Relaxed structures: Sn6SiC

Biaxial strain was applied to Sn6SiC in the (0001) plane. Positive strain is tensile. The atoms and the rest of the lattice relaxed, so that the only stress is the imposed one.

Sn6SiC (P3m1), relaxed in BEEF-vdW (VASP):
{"group": "P3m1", "cell": {"a": 4.352, "c": 14.604}, "sites": [["C", "1a", 0, 0, 0.9046], ["Si", "1a", 0, 0, 0.6032], ["Sn", "1a", 0, 0, 0.0558], ["Sn", "1a", 0, 0, 0.4236], ["Sn", "1b", "1/3", "2/3", 0.1435], ["Sn", "1b", "1/3", "2/3", 0.3395], ["Sn", "1c", "2/3", "1/3", 0.6635], ["Sn", "1c", "2/3", "1/3", 0.8662]]}

Sn6SiC (P3m1), relaxed in LDA (CP2K):
{"group": "P3m1", "cell": {"a": 4.187, "c": 13.969}, "sites": [["C", "1a", 0, 0, 0.9056], ["Si", "1a", 0, 0, 0.603], ["Sn", "1a", 0, 0, 0.0592], ["Sn", "1a", 0, 0, 0.4207], ["Sn", "1b", "1/3", "2/3", 0.1429], ["Sn", "1b", "1/3", "2/3", 0.339], ["Sn", "1c", "2/3", "1/3", 0.6644], ["Sn", "1c", "2/3", "1/3", 0.8652]]}

Sn6SiC (P3m1), -0.75% biaxial strain in the (0001) plane, relaxed in r2SCAN (our DFT code):
{"group": "P3m1", "cell": {"a": 4.247, "c": 14.34}, "sites": [["C", "1a", 0, 0, 0.9048], ["Si", "1a", 0, 0, 0.6029], ["Sn", "1a", 0, 0, 0.0574], ["Sn", "1a", 0, 0, 0.4227], ["Sn", "1b", "1/3", "2/3", 0.1437], ["Sn", "1b", "1/3", "2/3", 0.3384], ["Sn", "1c", "2/3", "1/3", 0.6644], ["Sn", "1c", "2/3", "1/3", 0.8657]]}

Sn6SiC (P3m1), -0.75% biaxial strain in the (0001) plane, relaxed in PBEsol (our DFT code):
{"group": "P3m1", "cell": {"a": 4.209, "c": 14.367}, "sites": [["C", "1a", 0, 0, 0.9029], ["Si", "1a", 0, 0, 0.6039], ["Sn", "1a", 0, 0, 0.0543], ["Sn", "1a", 0, 0, 0.4248], ["Sn", "1b", "1/3", "2/3", 0.144], ["Sn", "1b", "1/3", "2/3", 0.3377], ["Sn", "1c", "2/3", "1/3", 0.6661], ["Sn", "1c", "2/3", "1/3", 0.8663]]}

Sn6SiC (P3m1), -0.75% biaxial strain in the (0001) plane, relaxed in BEEF-vdW (VASP):
{"group": "P3m1", "cell": {"a": 4.32, "c": 14.663}, "sites": [["C", "1a", 0, 0, 0.9044], ["Si", "1a", 0, 0, 0.6032], ["Sn", "1a", 0, 0, 0.055], ["Sn", "1a", 0, 0, 0.4245], ["Sn", "1b", "1/3", "2/3", 0.1439], ["Sn", "1b", "1/3", "2/3", 0.339], ["Sn", "1c", "2/3", "1/3", 0.6642], ["Sn", "1c", "2/3", "1/3", 0.866]]}

Sn6SiC (P3m1), -0.75% biaxial strain in the (0001) plane, relaxed in HSE06 (our DFT code):
{"group": "P3m1", "cell": {"a": 4.233, "c": 14.305}, "sites": [["C", "1a", 0, 0, 0.9046], ["Si", "1a", 0, 0, 0.6031], ["Sn", "1a", 0, 0, 0.057], ["Sn", "1a", 0, 0, 0.4226], ["Sn", "1b", "1/3", "2/3", 0.1439], ["Sn", "1b", "1/3", "2/3", 0.3382], ["Sn", "1c", "2/3", "1/3", 0.6647], ["Sn", "1c", "2/3", "1/3", 0.866]]}

Sn6SiC (P3m1), +0.75% biaxial strain in the (0001) plane, relaxed in r2SCAN (our DFT code):
{"group": "P3m1", "cell": {"a": 4.312, "c": 14.235}, "sites": [["C", "1a", 0, 0, 0.9053], ["Si", "1a", 0, 0, 0.6031], ["Sn", "1a", 0, 0, 0.059], ["Sn", "1a", 0, 0, 0.4211], ["Sn", "1b", "1/3", "2/3", 0.1429], ["Sn", "1b", "1/3", "2/3", 0.3395], ["Sn", "1c", "2/3", "1/3", 0.6631], ["Sn", "1c", "2/3", "1/3", 0.8659]]}

Sn6SiC (P3m1), +0.75% biaxial strain in the (0001) plane, relaxed in PBEsol (our DFT code):
{"group": "P3m1", "cell": {"a": 4.272, "c": 14.242}, "sites": [["C", "1a", 0, 0, 0.9033], ["Si", "1a", 0, 0, 0.6042], ["Sn", "1a", 0, 0, 0.0561], ["Sn", "1a", 0, 0, 0.4231], ["Sn", "1b", "1/3", "2/3", 0.1432], ["Sn", "1b", "1/3", "2/3", 0.3389], ["Sn", "1c", "2/3", "1/3", 0.6646], ["Sn", "1c", "2/3", "1/3", 0.8666]]}

Sn6SiC (P3m1), +0.75% biaxial strain in the (0001) plane, relaxed in BEEF-vdW (VASP):
{"group": "P3m1", "cell": {"a": 4.385, "c": 14.55}, "sites": [["C", "1a", 0, 0, 0.9049], ["Si", "1a", 0, 0, 0.6032], ["Sn", "1a", 0, 0, 0.0566], ["Sn", "1a", 0, 0, 0.4228], ["Sn", "1b", "1/3", "2/3", 0.1431], ["Sn", "1b", "1/3", "2/3", 0.34], ["Sn", "1c", "2/3", "1/3", 0.6629], ["Sn", "1c", "2/3", "1/3", 0.8664]]}

Sn6SiC (P3m1), +0.75% biaxial strain in the (0001) plane, relaxed in HSE06 (our DFT code):
{"group": "P3m1", "cell": {"a": 4.297, "c": 14.208}, "sites": [["C", "1a", 0, 0, 0.9049], ["Si", "1a", 0, 0, 0.6033], ["Sn", "1a", 0, 0, 0.0583], ["Sn", "1a", 0, 0, 0.4213], ["Sn", "1b", "1/3", "2/3", 0.1431], ["Sn", "1b", "1/3", "2/3", 0.3393], ["Sn", "1c", "2/3", "1/3", 0.6635], ["Sn", "1c", "2/3", "1/3", 0.8663]]}

Sn6SiC (P3m1), +1.5% biaxial strain in the (0001) plane, relaxed in r2SCAN (our DFT code):
{"group": "P3m1", "cell": {"a": 4.344, "c": 14.187}, "sites": [["C", "1a", 0, 0, 0.9055], ["Si", "1a", 0, 0, 0.6032], ["Sn", "1a", 0, 0, 0.0597], ["Sn", "1a", 0, 0, 0.4204], ["Sn", "1b", "1/3", "2/3", 0.1426], ["Sn", "1b", "1/3", "2/3", 0.3401], ["Sn", "1c", "2/3", "1/3", 0.6625], ["Sn", "1c", "2/3", "1/3", 0.8661]]}

Sn6SiC (P3m1), +1.5% biaxial strain in the (0001) plane, relaxed in PBEsol (our DFT code):
{"group": "P3m1", "cell": {"a": 4.304, "c": 14.184}, "sites": [["C", "1a", 0, 0, 0.9034], ["Si", "1a", 0, 0, 0.6043], ["Sn", "1a", 0, 0, 0.0569], ["Sn", "1a", 0, 0, 0.4223], ["Sn", "1b", "1/3", "2/3", 0.1428], ["Sn", "1b", "1/3", "2/3", 0.3395], ["Sn", "1c", "2/3", "1/3", 0.6639], ["Sn", "1c", "2/3", "1/3", 0.8668]]}

Sn6SiC (P3m1), +1.5% biaxial strain in the (0001) plane, relaxed in BEEF-vdW (VASP):
{"group": "P3m1", "cell": {"a": 4.418, "c": 14.497}, "sites": [["C", "1a", 0, 0, 0.9051], ["Si", "1a", 0, 0, 0.6033], ["Sn", "1a", 0, 0, 0.0574], ["Sn", "1a", 0, 0, 0.4221], ["Sn", "1b", "1/3", "2/3", 0.1428], ["Sn", "1b", "1/3", "2/3", 0.3405], ["Sn", "1c", "2/3", "1/3", 0.6624], ["Sn", "1c", "2/3", "1/3", 0.8665]]}

Sn6SiC (P3m1), +1.5% biaxial strain in the (0001) plane, relaxed in HSE06 (our DFT code):
{"group": "P3m1", "cell": {"a": 4.329, "c": 14.161}, "sites": [["C", "1a", 0, 0, 0.9051], ["Si", "1a", 0, 0, 0.6034], ["Sn", "1a", 0, 0, 0.059], ["Sn", "1a", 0, 0, 0.4206], ["Sn", "1b", "1/3", "2/3", 0.1427], ["Sn", "1b", "1/3", "2/3", 0.3399], ["Sn", "1c", "2/3", "1/3", 0.6629], ["Sn", "1c", "2/3", "1/3", 0.8664]]}

Sn6SiC (P3m1), +1.5% biaxial strain in the (0001) plane, relaxed in LDA (CP2K):
{"group": "P3m1", "cell": {"a": 4.25, "c": 13.873}, "sites": [["C", "1a", 0, 0, 0.906], ["Si", "1a", 0, 0, 0.6032], ["Sn", "1a", 0, 0, 0.0606], ["Sn", "1a", 0, 0, 0.4194], ["Sn", "1b", "1/3", "2/3", 0.1422], ["Sn", "1b", "1/3", "2/3", 0.3401], ["Sn", "1c", "2/3", "1/3", 0.6631], ["Sn", "1c", "2/3", "1/3", 0.8655]]}

Sn6SiC (P3m1), +1.5% biaxial strain in the (0001) plane, other dimensions held, relaxed in r2SCAN (our DFT code):
{"group": "P3m1", "cell": {"a": 4.344, "c": 14.287}, "sites": [["C", "1a", 0, 0, 0.906], ["Si", "1a", 0, 0, 0.6028], ["Sn", "1a", 0, 0, 0.0594], ["Sn", "1a", 0, 0, 0.4206], ["Sn", "1b", "1/3", "2/3", 0.1427], ["Sn", "1b", "1/3", "2/3", 0.3398], ["Sn", "1c", "2/3", "1/3", 0.6626], ["Sn", "1c", "2/3", "1/3", 0.866]]}

Sn6SiC (P3m1), +1.5% biaxial strain in the (0001) plane, other dimensions held, relaxed in PBEsol (our DFT code):
{"group": "P3m1", "cell": {"a": 4.304, "c": 14.303}, "sites": [["C", "1a", 0, 0, 0.9041], ["Si", "1a", 0, 0, 0.6038], ["Sn", "1a", 0, 0, 0.0565], ["Sn", "1a", 0, 0, 0.4226], ["Sn", "1b", "1/3", "2/3", 0.143], ["Sn", "1b", "1/3", "2/3", 0.3392], ["Sn", "1c", "2/3", "1/3", 0.6641], ["Sn", "1c", "2/3", "1/3", 0.8667]]}

Sn6SiC (P3m1), +1.5% biaxial strain in the (0001) plane, other dimensions held, relaxed in BEEF-vdW (VASP):
{"group": "P3m1", "cell": {"a": 4.418, "c": 14.605}, "sites": [["C", "1a", 0, 0, 0.9056], ["Si", "1a", 0, 0, 0.6029], ["Sn", "1a", 0, 0, 0.057], ["Sn", "1a", 0, 0, 0.4223], ["Sn", "1b", "1/3", "2/3", 0.143], ["Sn", "1b", "1/3", "2/3", 0.3403], ["Sn", "1c", "2/3", "1/3", 0.6624], ["Sn", "1c", "2/3", "1/3", 0.8665]]}

Sn6SiC (P3m1), +1.5% biaxial strain in the (0001) plane, other dimensions held, relaxed in HSE06 (our DFT code):
{"group": "P3m1", "cell": {"a": 4.329, "c": 14.252}, "sites": [["C", "1a", 0, 0, 0.9055], ["Si", "1a", 0, 0, 0.6031], ["Sn", "1a", 0, 0, 0.0588], ["Sn", "1a", 0, 0, 0.4207], ["Sn", "1b", "1/3", "2/3", 0.1428], ["Sn", "1b", "1/3", "2/3", 0.3396], ["Sn", "1c", "2/3", "1/3", 0.663], ["Sn", "1c", "2/3", "1/3", 0.8664]]}
